Relaxed structures: Y2ScInN4

Films of Y2ScInN4 were cut with (100) or (110) faces. Each has the bulk's composition, and bare surfaces. Indices refer to the conventional cell of the ordered crystal (Pmm2). On the tetragonal axes of the simpler crystal in which Sc and In aren't told apart, (100) is of the type {100} and (110) is of the type {110}. The in-plane lattice was held at the bulk's, and all atoms relaxed.

Y2ScInN4 (Pmm2), relaxed in HSE06:
{"group": "Pmm2", "cell": {"a": 4.763, "b": 4.776, "c": 9.347}, "sites": [["In", "1a", 0, 0, 0.5036], ["In", "1c", 0.5, 0, 0.7519], ["N", "1a", 0, 0, 0.249], ["N", "1a", 0, 0, 0.7437], ["N", "1b", 0, 0.5, 0.5118], ["N", "1b", 0, 0.5, 0.9873], ["N", "1c", 0.5, 0, 0.5062], ["N", "1c", 0.5, 0, 0.9976], ["N", "1d", 0.5, 0.5, 0.2428], ["N", "1d", 0.5, 0.5, 0.7601], ["Sc", "1b", 0, 0.5, 0.7511], ["Sc", "1d", 0.5, 0.5, 0.9925], ["Y", "1a", 0, 0, 0.9905], ["Y", "1b", 0, 0.5, 0.2505], ["Y", "1c", 0.5, 0, 0.2499], ["Y", "1d", 0.5, 0.5, 0.5114]]}

Y2ScInN4 (Pmm2), relaxed in r2SCAN+D3(BJ):
{"group": "Pmm2", "cell": {"a": 4.759, "b": 4.772, "c": 9.349}, "sites": [["In", "1a", 0, 0, 0.5033], ["In", "1c", 0.5, 0, 0.752], ["N", "1a", 0, 0, 0.2485], ["N", "1a", 0, 0, 0.7436], ["N", "1b", 0, 0.5, 0.5116], ["N", "1b", 0, 0.5, 0.9875], ["N", "1c", 0.5, 0, 0.5059], ["N", "1c", 0.5, 0, 0.9979], ["N", "1d", 0.5, 0.5, 0.2427], ["N", "1d", 0.5, 0.5, 0.7602], ["Sc", "1b", 0, 0.5, 0.7514], ["Sc", "1d", 0.5, 0.5, 0.9929], ["Y", "1a", 0, 0, 0.9907], ["Y", "1b", 0, 0.5, 0.2505], ["Y", "1c", 0.5, 0, 0.2499], ["Y", "1d", 0.5, 0.5, 0.5115]]}

The (100) surface of Y2ScInN4 (Pmm2), 11.9 Å film, relaxed in HSE06:
40
Lattice="4.7763 0 0 0 9.349 0 0 0 22.4921" pbc="T T F"
Y 2.388 6.923 6.441
Y 0 0.09 6.512
N 0 7.008 6.455
N 0 2.402 6.553
In 0 4.626 6.583
N 2.388 4.58 6.572
N 2.388 0.145 6.669
Sc 2.388 2.361 6.703
N 0 0.012 8.832
Sc 2.388 0.042 8.822
Y 0 7.012 8.843
N 2.388 7.052 8.81
In 0 2.318 8.878
N 2.388 2.264 8.887
N 0 4.637 8.914
Y 2.388 4.61 8.912
Y 0 0.082 11.246
N 2.388 0.109 11.246
Sc 2.388 2.311 11.246
N 0 2.39 11.246
In 0 4.648 11.246
N 2.388 4.584 11.246
Y 2.388 7.036 11.246
N 0 7.051 11.246
In 0 2.318 13.614
N 2.388 2.264 13.605
N 0 4.637 13.578
Y 2.388 4.61 13.58
Y 0 7.012 13.649
N 0 0.012 13.66
Sc 2.388 0.042 13.67
N 2.388 7.052 13.682
N 2.388 0.145 15.823
Sc 2.388 2.361 15.789
N 0 2.402 15.939
In 0 4.626 15.909
N 2.388 4.58 15.92
Y 0 0.09 15.98
N 0 7.008 16.037
Y 2.388 6.923 16.051

The (100) surface of Y2ScInN4 (Pmm2), 11.9 Å film, relaxed in PBEsol:
40
Lattice="4.7605 0 0 0 9.3239 0 0 0 22.4921" pbc="T T F"
Y 0 0.081 6.537
Y 2.38 6.908 6.462
N 0 7.027 6.474
N 0 2.388 6.554
In 0 4.618 6.584
N 2.38 4.575 6.592
N 2.38 0.145 6.706
Sc 2.38 2.34 6.724
N 0 -0.001 8.845
Sc 2.38 0.033 8.843
N 2.38 7.026 8.819
In 0 2.309 8.883
N 2.38 2.254 8.898
N 0 4.634 8.916
Y 2.38 4.593 8.918
Y 0 6.989 8.853
Y 0 0.08 11.246
N 2.38 0.111 11.246
Sc 2.38 2.301 11.246
N 0 2.387 11.246
In 0 4.644 11.246
N 2.38 4.575 11.246
Y 2.38 7.011 11.246
N 0 7.053 11.246
N 0 -0.001 13.647
Sc 2.38 0.033 13.649
In 0 2.309 13.609
N 2.38 2.254 13.594
N 0 4.634 13.576
Y 2.38 4.593 13.574
Y 0 6.989 13.639
N 2.38 7.026 13.673
N 2.38 0.145 15.786
Sc 2.38 2.34 15.768
N 0 2.388 15.938
In 0 4.618 15.908
N 2.38 4.575 15.9
Y 0 0.081 15.955
Y 2.38 6.908 16.03
N 0 7.027 16.018

The (100) surface of Y2ScInN4 (Pmm2), 11.9 Å film, relaxed in r2SCAN:
40
Lattice="4.7889 0 0 0 9.3766 0 0 0 22.4921" pbc="T T F"
Y 2.394 6.945 6.424
N 0 7.04 6.443
Y 0 0.088 6.497
N 0 2.407 6.542
In 0 4.638 6.56
N 2.394 4.595 6.562
N 2.394 0.143 6.662
Sc 2.394 2.364 6.692
N 0 0.011 8.825
Sc 2.394 0.04 8.816
Y 0 7.032 8.835
N 2.394 7.073 8.803
In 0 2.326 8.874
N 2.394 2.269 8.88
Y 2.394 4.623 8.906
N 0 4.652 8.907
Y 0 0.081 11.246
N 2.394 0.11 11.246
Sc 2.394 2.315 11.246
N 0 2.399 11.246
N 2.394 4.598 11.246
In 0 4.663 11.246
N 0 7.076 11.246
Y 2.394 7.057 11.246
In 0 2.326 13.618
N 2.394 2.269 13.612
Y 2.394 4.623 13.586
N 0 4.652 13.585
N 0 0.011 13.667
Sc 2.394 0.04 13.676
Y 0 7.032 13.657
N 2.394 7.073 13.689
N 2.394 0.143 15.83
Sc 2.394 2.364 15.8
N 0 2.407 15.95
In 0 4.638 15.932
N 2.394 4.595 15.93
Y 0 0.088 15.995
N 0 7.04 16.049
Y 2.394 6.945 16.068

The (100) surface of Y2ScInN4 (Pmm2), 11.9 Å film, relaxed in r2SCAN+D3(BJ):
40
Lattice="4.7717 0 0 0 9.3484 0 0 0 22.4921" pbc="T T F"
Y 2.386 6.927 6.43
Y 0 0.087 6.505
N 0 7.018 6.451
N 0 2.399 6.55
In 0 4.626 6.57
N 2.386 4.581 6.57
N 2.386 0.139 6.672
Sc 2.386 2.357 6.701
N 0 0.011 8.833
Sc 2.386 0.038 8.826
Y 0 7.011 8.841
N 2.386 7.053 8.81
In 0 2.318 8.882
N 2.386 2.262 8.889
N 0 4.638 8.911
Y 2.386 4.61 8.911
Y 0 0.08 11.246
N 2.386 0.108 11.246
Sc 2.386 2.31 11.246
N 0 2.393 11.246
N 2.386 4.585 11.246
In 0 4.653 11.246
Y 2.386 7.034 11.246
N 0 7.053 11.246
In 0 2.318 13.61
N 2.386 2.262 13.603
N 0 4.638 13.581
Y 2.386 4.61 13.581
N 0 0.011 13.659
Sc 2.386 0.038 13.666
Y 0 7.011 13.651
N 2.386 7.053 13.682
N 2.386 0.139 15.82
Sc 2.386 2.357 15.791
N 0 2.399 15.942
In 0 4.626 15.922
N 2.386 4.581 15.922
Y 0 0.087 15.987
N 0 7.018 16.041
Y 2.386 6.927 16.062

The (110) surface of Y2ScInN4 (Pmm2), 8.4 Å film, relaxed in HSE06:
40
Lattice="9.349 0 0 0 6.7457 0 0 0 19.7228" pbc="T T F"
N 4.561 5.036 6.53
Y 7.029 5.091 6.543
N 4.682 1.669 6.613
Y 6.895 1.712 6.55
In 2.289 5.091 6.636
N 9.321 5.151 6.594
N 0.279 1.636 6.711
Sc 2.321 1.712 6.783
Sc 0.075 0.052 8.048
In 4.623 3.381 8.04
N 7.041 0.01 8.056
Y 0.07 3.385 8.142
N 7.042 3.411 8.052
N 2.269 0.031 8.189
N 2.373 3.38 8.18
Y 4.572 6.732 8.15
In 2.308 1.703 9.861
N 4.64 1.703 9.861
Y 6.998 1.703 9.861
N 9.29 1.703 9.861
N 0.147 5.076 9.861
Sc 2.277 5.076 9.861
N 4.659 5.076 9.861
Y 7.006 5.076 9.861
N 2.373 0.026 11.543
N 2.269 3.374 11.534
Y 0.07 0.021 11.581
Y 4.572 3.419 11.573
In 4.623 0.025 11.683
Sc 0.075 3.354 11.674
N 7.041 3.396 11.667
N 7.042 6.741 11.67
Sc 2.321 1.694 12.939
N 0.279 1.77 13.012
N 4.682 1.737 13.11
N 9.321 5.001 13.129
In 2.289 5.06 13.087
Y 6.895 1.693 13.172
N 4.561 5.115 13.193
Y 7.029 5.06 13.18

The (110) surface of Y2ScInN4 (Pmm2), 8.4 Å film, relaxed in PBEsol:
40
Lattice="9.3239 0 0 0 6.7217 0 0 0 19.7228" pbc="T T F"
N 4.571 5.018 6.528
Y 6.99 5.068 6.55
N 4.677 1.646 6.619
Y 6.901 1.698 6.557
In 2.279 5.076 6.636
N 9.266 5.136 6.606
N 0.275 1.625 6.738
Sc 2.317 1.703 6.793
In 4.622 3.36 8.045
Sc 0.066 0.047 8.075
N 7.02 0.009 8.074
N 7.033 3.391 8.067
N 2.26 0.028 8.195
Y 0.067 3.377 8.151
N 2.367 3.369 8.183
Y 4.56 6.707 8.156
In 2.299 1.697 9.861
N 4.627 1.697 9.861
Y 6.975 1.697 9.861
N 9.256 1.697 9.861
N 0.155 5.058 9.861
Sc 2.278 5.058 9.861
N 4.644 5.058 9.861
Y 6.981 5.058 9.861
N 2.367 0.024 11.54
N 2.26 3.366 11.528
Y 0.067 0.017 11.571
Sc 0.066 3.347 11.648
Y 4.56 3.408 11.566
N 7.02 3.384 11.649
In 4.622 0.033 11.678
N 7.033 0.002 11.656
Sc 2.317 1.69 12.93
N 0.275 1.768 12.985
N 4.677 1.747 13.104
In 2.279 5.04 13.087
N 9.266 4.979 13.116
Y 6.901 1.695 13.166
Y 6.99 5.047 13.173
N 4.571 5.097 13.195

The (110) surface of Y2ScInN4 (Pmm2), 8.4 Å film, relaxed in r2SCAN:
40
Lattice="9.3766 0 0 0 6.7629 0 0 0 19.7228" pbc="T T F"
Y 6.93 1.714 6.536
N 4.588 5.046 6.525
Y 7.039 5.102 6.53
N 4.694 1.671 6.607
In 2.3 5.104 6.619
N 9.34 5.165 6.588
N 0.269 1.639 6.705
Sc 2.329 1.716 6.769
Sc 0.074 0.05 8.044
In 4.638 3.384 8.04
N 7.063 0.009 8.055
Y 0.07 3.395 8.138
N 7.064 3.416 8.053
Y 4.586 6.752 8.145
N 2.274 0.031 8.181
N 2.381 3.389 8.175
In 2.313 1.707 9.861
N 4.651 1.707 9.861
Y 7.022 1.707 9.861
N 9.319 1.707 9.861
N 0.148 5.089 9.861
Sc 2.284 5.089 9.861
N 4.67 5.089 9.861
Y 7.026 5.089 9.861
N 2.381 0.026 11.548
N 2.274 3.383 11.542
Y 0.07 0.019 11.585
Y 4.586 3.426 11.578
In 4.638 0.03 11.682
Sc 0.074 3.364 11.679
N 7.063 3.405 11.668
N 7.064 6.761 11.67
Sc 2.329 1.698 12.954
N 0.269 1.775 13.017
N 4.694 1.744 13.116
N 9.34 5.012 13.135
In 2.3 5.074 13.104
Y 6.93 1.7 13.187
N 4.588 5.131 13.198
Y 7.039 5.075 13.192

The (110) surface of Y2ScInN4 (Pmm2), 8.4 Å film, relaxed in r2SCAN+D3(BJ):
40
Lattice="9.3484 0 0 0 6.7385 0 0 0 19.7228" pbc="T T F"
Y 6.92 1.707 6.536
N 4.574 5.027 6.525
Y 7.015 5.082 6.53
N 4.68 1.663 6.606
In 2.292 5.085 6.621
N 9.313 5.146 6.589
N 0.26 1.632 6.709
Sc 2.322 1.709 6.771
In 4.627 3.37 8.046
Sc 0.071 0.048 8.055
N 7.043 0.009 8.06
Y 0.069 3.384 8.143
N 7.041 3.403 8.057
Y 4.574 6.728 8.146
N 2.266 0.031 8.186
N 2.375 3.376 8.18
In 2.306 1.701 9.861
N 4.637 1.701 9.861
Y 6.999 1.701 9.861
N 9.292 1.701 9.861
N 0.144 5.07 9.861
Sc 2.285 5.07 9.861
N 4.651 5.07 9.861
Y 7.006 5.07 9.861
N 2.375 0.026 11.543
N 2.266 3.371 11.536
Y 0.069 0.018 11.58
Y 4.574 3.413 11.577
In 4.627 0.032 11.677
Sc 0.071 3.354 11.667
N 7.043 3.393 11.663
N 7.041 6.738 11.666
Sc 2.322 1.693 12.951
N 0.26 1.77 13.013
N 4.68 1.739 13.116
N 9.313 4.995 13.133
In 2.292 5.055 13.102
Y 6.92 1.695 13.187
N 4.574 5.114 13.198
Y 7.015 5.058 13.193
